Relaxed structures: GeTiO3

In GeTiO3, every Ti atom was replaced by Si or Mn. Each began in the structure of GeTiO3, and the atoms and the lattice relaxed within its symmetry.

GeSiO3 (R-3), relaxed in rev-vdW-DF2 (VASP):
{"group": "R-3", "cell": {"a": 4.665, "c": 19.682}, "sites": [["Ge", "6c", 0, 0, 0.3966], ["O", "18f", 0.0004, 0.6385, 0.5498], ["Si", "6c", 0, 0, 0.1667]]}

GeMnO3 (R-3), spin-polarized, relaxed in rev-vdW-DF2 (VASP):
{"group": "R-3", "cell": {"a": 4.854, "c": 19.264}, "sites": [["Ge", "6c", 0, 0, 0.3953], ["Mn", "6c", 0, 0, 0.1668], ["O", "18f", 0.0005, 0.3515, 0.5547]]}

GeMnO3 (R-3), held on the lattice of GeTiO3, spin-polarized, relaxed in rev-vdW-DF2 (VASP):
{"group": "R-3", "cell": {"a": 5.011, "c": 19.42}, "sites": [["Ge", "6c", 0, 0, 0.4001], ["Mn", "6c", 0, 0, 0.1668], ["O", "18f", 0.0003, 0.6478, 0.5527]]}
